Relaxed structures: Ge3Sn3N8

In Ge3Sn3N8, every Ge atom was replaced by Zr or Hf. Each began in the structure of Ge3Sn3N8, and the atoms and the lattice relaxed within its symmetry.

Hf3Sn3N8 (R-3m), relaxed in PBEsol (VASP):
{"group": "R-3m", "cell": {"a": 6.375, "c": 15.686}, "sites": [["Hf", "3b", 0, 0, 0.5], ["Hf", "6c", 0, 0, 0.1253], ["N", "6c", 0, 0, 0.2596], ["N", "18h", 0.0173, 0.5086, 0.251], ["Sn", "9e", 0, 0.5, 0]]}

Hf3Sn3N8 (R-3m), held on the lattice of Ge3Sn3N8, relaxed in PBEsol (VASP):
{"group": "R-3m", "cell": {"a": 6.121, "c": 14.966}, "sites": [["Hf", "3b", 0, 0, 0.5], ["Hf", "6c", 0, 0, 0.1252], ["N", "6c", 0, 0, 0.2591], ["N", "18h", 0.0171, 0.5085, 0.2519], ["Sn", "9e", 0, 0.5, 0]]}
